Computed properties of NbIn7 (Im-3m)

This crystal was built from Nb (Im-3m) by replacing 87.5% of the Nb by Ta in an ordered pattern, then replacing Ta by Ag, then replacing Ag by In.

Structure relaxed by PBE in the program GPAW. Relaxed separately: the machine-learned potential MACE-MPA-0.

Computing times, on virtual CPUs of a shared server
Method | k-points | One run
PBE (GPAW) | 8×8×8 | 3.1 min on 2 CPUs
MACE-MPA-0 | n/a | under 1 s on 1 CPU
One run is the wall time to compute the 8-atom cell from scratch, at fixed geometry with those k-points, plus any analysis of its bands, orbitals and charges, which differs between methods.

A machine-learned potential finds that this structure, once disturbed, distorts and gains at least 137 meV per atom. The density of states is a broadened average over interpolated bands, and can be 20% or more from the value at the Fermi level itself.

Property | Method and value
Formation energy (eV/atom) | PBE gives 0.207, MACE-MPA-0 gives 0.159
Volume per atom (Å³) | PBE gives 24.18, MACE-MPA-0 gives 24.37
Density of states at E_F (states/eV per atom) | PBE gives 0.86

It has no band gap in PBE.

At 0 K, MACE-MPA-0 finds it unstable against strain. In PBE it is unstable against its elements.

The crystal is cubic, Im-3m (No. 229), with a = 7.286 Å. Its sites are In 8c (1/4, 1/4, 1/4), 6b (0, 0, 1/2); Nb 2a (0, 0, 0).